Crystal record: Sn3Pb4Si3 (Cm)

Sn3Pb4Si3 was derived from Sn3Ge4Si3 (Cm; itself made from Ge by substitution) by replacing Ge by Pb.

How was it computed?
We optimised the atoms and lattice with plane-wave PBEsol in VASP, keeping the symmetry. For comparison we relaxed it with the machine-learned potential MACE-MPA-0.

Computing times, on virtual CPUs of a shared Intel Xeon server
Method | k-points | One run
PBEsol (VASP) | 7×6×7 | 3.1 min on 8 CPUs
r2SCAN+rVV10 (VASP) | 7×6×7 | 11 min on 2 CPUs
MACE-MPA-0 | n/a | under 1 s on 1 CPU
One run is the wall time to compute the 10-atom cell from scratch, at fixed geometry with those k-points, plus any analysis of its bands, orbitals and charges, which differs between methods.

The density of states is a broadened average over interpolated bands, and can be 20% or more from the value at the Fermi level itself.

Where are the atoms?
Monoclinic, Cm (No. 8), with a = 23.311 Å, b = 4.413 Å, c = 6.400 Å, β = 105.8°
Si 2a (0.9824, 0, 0.989), 2a (0.8983, 0, 0.126), 2a (0.8166, 0, 0.813)
Pb 2a (0.7204, 0, 0.966), 2a (0.6047, 0, 0.630), 2a (0.4917, 0, 0.759), 2a (0.0839, 0, 0.310)
Sn 2a (0.3962, 0, 0.353), 2a (0.3056, 0, 0.578), 2a (0.2002, 0, 0.226)

What does the calculation predict?
Formation energy (eV/atom): PBEsol gives 0.257, MACE-MPA-0 gives 0.232
Volume per atom (Å³): PBEsol gives 31.68, MACE-MPA-0 gives 32.38
Bulk modulus (GPa): MACE-MPA-0 gives 40
Density of states at E_F (states/eV per atom): PBEsol gives 0.15

It has no band gap in PBEsol.

What is known of its stability?
At 0 K, MACE-MPA-0 finds no imaginary vibration in a supercell of 80 atoms. In PBEsol it is unstable against its elements.